Relaxed structures: Zn5S4Te

In Zn5S4Te, every Zn atom was replaced by Mg or Cd. Each began in the structure of Zn5S4Te, and the atoms and the lattice relaxed within its symmetry.

Zn5S4Te (I-4), relaxed in PBEsol (VASP):
{"group": "I-4", "cell": {"a": 8.687, "c": 5.5}, "sites": [["S", "8g", 0.0989, 0.194, 0.7487], ["Te", "2c", 0, 0.5, 0.25], ["Zn", "2a", 0, 0, 0], ["Zn", "8g", 0.109, 0.714, 0.5262]]}

Zn5S4Te (I-4), relaxed in LDA (SIESTA):
{"group": "I-4", "cell": {"a": 8.584, "c": 5.425}, "sites": [["S", "8g", 0.0993, 0.193, 0.7488], ["Te", "2c", 0, 0.5, 0.25], ["Zn", "2a", 0, 0, 0], ["Zn", "8g", 0.11, 0.7156, 0.5301]]}

Mg5S4Te (I-4), relaxed in PBEsol (VASP):
{"group": "I-4", "cell": {"a": 9.149, "c": 5.814}, "sites": [["Mg", "2a", 0, 0, 0], ["Mg", "8g", 0.1105, 0.716, 0.5287], ["S", "8g", 0.0986, 0.1931, 0.7493], ["Te", "2c", 0, 0.5, 0.25]]}

Mg5S4Te (I-4), relaxed in LDA (SIESTA):
{"group": "I-4", "cell": {"a": 9.129, "c": 5.788}, "sites": [["Mg", "2a", 0, 0, 0], ["Mg", "8g", 0.1098, 0.7151, 0.5283], ["S", "8g", 0.099, 0.1929, 0.7491], ["Te", "2c", 0, 0.5, 0.25]]}

Cd5S4Te (I-4), relaxed in PBEsol (VASP):
{"group": "I-4", "cell": {"a": 9.414, "c": 5.968}, "sites": [["Cd", "2a", 0, 0, 0], ["Cd", "8g", 0.1086, 0.7121, 0.5247], ["S", "8g", 0.099, 0.194, 0.7486], ["Te", "2c", 0, 0.5, 0.25]]}

Cd5S4Te (I-4), relaxed in LDA (SIESTA):
{"group": "I-4", "cell": {"a": 9.26, "c": 5.877}, "sites": [["Cd", "2a", 0, 0, 0], ["Cd", "8g", 0.1092, 0.7126, 0.5279], ["S", "8g", 0.0995, 0.1929, 0.7479], ["Te", "2c", 0, 0.5, 0.25]]}
